Monoclinic Ag3AlGa from first principles

Ag3AlGa was derived from Ag3Al2 (C2/m) by replacing 50% of the Al by Ga in an ordered pattern.

We optimised the atoms and lattice with plane-wave r2SCAN in VASP, keeping the symmetry. For comparison we relaxed it with PBEsol (VASP) and the machine-learned potential MACE-MPA-0.

Computing times, on virtual CPUs of a shared AMD EPYC server
Method | k-points | One run
r2SCAN (VASP) | 11×11×4 | not given
r2SCAN (GPAW) | 11×11×4 | 21 min on 8 CPUs
PBEsol (VASP) | 11×11×4 | not given
OFR2 (VASP) | 11×11×4 | not given
MACE-MPA-0 | n/a | under 1 s on 1 CPU
One run is the wall time to compute the 10-atom cell from scratch, at fixed geometry with those k-points, plus any analysis of its bands, orbitals and charges, which differs between methods.

The density of states is a broadened average over interpolated bands, and can be 20% or more from the value at the Fermi level itself.

The crystal is monoclinic (C2/m). Its primitive cell in extended XYZ format, in Å:
10
Lattice="0 -2.9333 0 -7.3582 1.4666 0.0066 1.9389 0 -7.7492" pbc="T T T"
Al -3.601 -1.467 -3.115
Al -1.818 0 -4.628
Ga -0.836 -1.467 -2.374
Ga -4.584 0 -5.369
Ag 0 0 0
Ag 0.969 0 -3.875
Ag -2.713 -1.467 -6.894
Ag -2.706 0 -0.849
Ag -0.009 -1.467 -6.15
Ag -5.41 0 -1.593

At 0 K, MACE-MPA-0 finds no imaginary vibration in a supercell of 40 atoms.

Method | Formation energy (eV/atom) | Volume per atom (Å³) | Bulk modulus (GPa) | Density of states within 0.4 eV of E_F (states/eV per atom)
r2SCAN | 0.008 | 16.72 | n/a | 0.29
PBEsol | −0.045 | 16.34 | n/a | 0.31
MACE-MPA-0 | −0.030 | 17.33 | 72 | n/a

It has no band gap in r2SCAN.